Tetragonal NaNiFeAs2 from first principles

NaNiFeAs2 was built from KNiFeAs2 (I-4m2; itself made from KFe2As2 by substitution) by replacing K by Na.

Method
We optimised the atoms and lattice with plane-wave PBE in VASP, keeping the symmetry. We then ran LAK (VASP) on the result. For comparison we relaxed it with the machine-learned potential PET-OMat-S.

Computing times, on virtual CPUs of a shared server
Method | k-points | One run
PBE (VASP) | 9×9×9 | 69 s on 1 CPU
LAK (VASP) | 9×9×9 | 11 min on 1 CPU
PET-OMat-S | n/a | under 1 s on 1 CPU
One run is the wall time to compute the 5-atom cell from scratch, at fixed geometry with those k-points, plus any analysis of its bands, orbitals and charges, which differs between methods.

The density of states is a broadened average over interpolated bands, and can be 20% or more from the value at the Fermi level itself. The properties listed below are for a state with no moment on Fe or Ni. The k-mesh alone can make changes of about 3% in the density of states, so its trend here is hardly resolved.

Structure
The crystal is tetragonal, I-4m2 (No. 119), with a = 3.770 Å, c = 12.366 Å. Its sites are Na 2a (0, 0, 0); Fe 2d (1/2, 0, 1/4); Ni 2c (0, 1/2, 1/4); As 4e (0, 0, 0.3608).

Stability
At 0 K, PET-OMat-S finds no imaginary vibration in a supercell of 40 atoms.

Properties
Property | Method and value
Formation energy (eV/atom) | PBE gives −0.320, PET-OMat-S gives −0.315
Volume per atom (Å³) | PBE gives 17.57, PET-OMat-S gives 17.50
Bulk modulus (GPa) | PET-OMat-S gives 49
Density of states at E_F (states/eV per atom) | PBE gives 0.50, LAK gives 0.38

It has no band gap in PBE, and the states at the Fermi level are mainly Fe d and Ni d.